Relaxed structures: Ca2LaIn9

In Ca2LaIn9, one In atom in 18 (site 4 of 4) was replaced by Zn, Cd or Hg. All runs used one cell of 24 atoms, in which the atoms and the lattice relaxed.

Zn substituting for In (site 4 of 4) in Ca2LaIn9 (P4/mmm), 1 in 18, relaxed in r2SCAN:
24
Lattice="-4.7079 4.7037 0 4.7079 4.7037 0 0 -4.7037 -13.9769" pbc="T T T"
La 0 -0.005 -13.956
La 0 4.709 -13.956
In -2.378 2.352 -13.892
In 2.378 2.352 -13.892
Zn 0 -2.352 -11.608
In -2.354 0 -11.568
In 2.354 0 -11.568
In 0 2.352 -11.57
In -2.405 2.352 -9.381
In 2.405 2.352 -9.381
Ca 0 -0.008 -9.316
Ca 0 4.712 -9.316
In 0 -2.352 -7.01
In -2.354 0 -7.005
In 2.354 0 -7.005
In 0 2.352 -7.021
Ca 0 -0.004 -4.689
In -2.35 2.352 -4.654
In 2.35 2.352 -4.654
Ca 0 4.707 -4.689
In 0 2.352 -2.395
In -2.354 4.704 -2.383
In 2.354 4.704 -2.383
In 0 7.056 -2.383

Zn substituting for In (site 4 of 4) in Ca2LaIn9 (P4/mmm), 1 in 18, relaxed in PBEsol:
24
Lattice="-4.6561 4.6519 0 4.6561 4.6519 0 0 -4.6519 -13.8067" pbc="T T T"
La 0 -0.006 -13.784
La 0 4.658 -13.784
In -2.351 2.326 -13.73
In 2.351 2.326 -13.73
Zn 0 -2.326 -11.48
In -2.328 0 -11.436
In 2.328 0 -11.436
In 0 2.326 -11.437
In -2.378 2.326 -9.265
In 2.378 2.326 -9.265
Ca 0 -0.009 -9.206
Ca 0 4.661 -9.206
In 0 -2.326 -6.923
In -2.328 0 -6.92
In 2.328 0 -6.92
In 0 2.326 -6.936
Ca 0 -0.003 -4.628
In -2.325 2.326 -4.598
In 2.325 2.326 -4.598
Ca 0 4.655 -4.628
In 0 2.326 -2.355
In -2.328 4.652 -2.344
In 2.328 4.652 -2.344
In 0 6.978 -2.342

Cd substituting for In (site 4 of 4) in Ca2LaIn9 (P4/mmm), 1 in 18, relaxed in r2SCAN:
24
Lattice="-4.7102 4.723 0 4.7102 4.723 0 0 -4.723 -14.0457" pbc="T T T"
In -2.328 -2.361 -14.004
In 2.328 -2.361 -14.004
Cd 0 -2.361 -11.633
In -2.355 0 -11.633
In 2.355 0 -11.633
In 0 2.361 -11.637
In -2.386 2.361 -9.384
In 2.386 2.361 -9.384
Ca 0 0.023 -9.328
Ca 0 4.7 -9.328
In 0 -2.361 -7.04
In -2.355 0 -7.024
In 2.355 0 -7.024
In 0 2.361 -7.022
Ca 0 -0.005 -4.711
In -2.351 2.361 -4.679
In 2.351 2.361 -4.679
Ca 0 4.728 -4.711
In 0 2.361 -2.413
In -2.355 4.723 -2.413
In 2.355 4.723 -2.413
In 0 7.084 -2.421
La 0 4.745 -0.016
La 0 9.424 -0.016

Cd substituting for In (site 4 of 4) in Ca2LaIn9 (P4/mmm), 1 in 18, relaxed in PBEsol:
24
Lattice="-4.6557 4.6709 0 4.6557 4.6709 0 0 -4.6709 -13.8777" pbc="T T T"
In -2.301 -2.335 -13.841
In 2.301 -2.335 -13.841
Cd 0 -2.335 -11.499
In -2.328 0 -11.503
In 2.328 0 -11.503
In 0 2.335 -11.506
In -2.358 2.335 -9.271
In 2.358 2.335 -9.271
Ca 0 0.022 -9.219
Ca 0 4.649 -9.219
In 0 -2.335 -6.953
In -2.328 0 -6.94
In 2.328 0 -6.94
In 0 2.335 -6.938
Ca 0 -0.004 -4.652
Ca 0 4.675 -4.652
In -2.324 2.335 -4.624
In 2.324 2.335 -4.624
In 0 2.335 -2.374
In -2.328 4.671 -2.375
In 2.328 4.671 -2.375
In 0 7.006 -2.381
La 0 4.691 -0.013
La 0 9.321 -0.013

Hg substituting for In (site 4 of 4) in Ca2LaIn9 (P4/mmm), 1 in 18, relaxed in r2SCAN:
24
Lattice="-4.7256 4.7144 0 4.7256 4.7144 0 0 -4.7144 -14.0375" pbc="T T T"
La 0 0 -14.031
La 0 4.715 -14.031
Hg 0 -2.357 -11.624
In -2.363 0 -11.624
In 2.363 0 -11.624
In 0 2.357 -11.628
In -2.361 2.357 -9.357
In 2.361 2.357 -9.357
Ca 0 -0.01 -9.339
Ca 0 4.724 -9.339
In 0 -2.357 -7.034
In -2.363 0 -7.02
In 2.363 0 -7.02
In 0 2.357 -7.033
Ca 0 -0.002 -4.704
In -2.359 2.357 -4.673
In 2.359 2.357 -4.673
Ca 0 4.717 -4.704
In 0 2.357 -2.404
In -2.363 4.714 -2.407
In 2.363 4.714 -2.407
In 0 7.072 -2.409
In -2.359 7.072 -0.006
In 2.359 7.072 -0.006

Hg substituting for In (site 4 of 4) in Ca2LaIn9 (P4/mmm), 1 in 18, relaxed in PBEsol:
24
Lattice="-4.6698 4.6635 0 4.6698 4.6635 0 0 -4.6635 -13.8656" pbc="T T T"
La 0 -4.663 -13.862
La 0 -0.001 -13.862
In -2.334 2.332 -13.858
In 2.334 2.332 -13.858
Hg 0 -2.332 -11.488
In -2.335 0 -11.493
In 2.335 0 -11.493
In 0 2.332 -11.494
In -2.34 2.332 -9.25
In 2.34 2.332 -9.25
Ca 0 -0.006 -9.225
Ca 0 4.669 -9.225
In 0 -2.332 -6.945
In -2.335 0 -6.935
In 2.335 0 -6.935
In 0 2.332 -6.943
Ca 0 -0.002 -4.645
In -2.332 2.332 -4.618
In 2.332 2.332 -4.618
Ca 0 4.666 -4.645
In 0 2.332 -2.367
In -2.335 4.664 -2.369
In 2.335 4.664 -2.369
In 0 6.995 -2.371
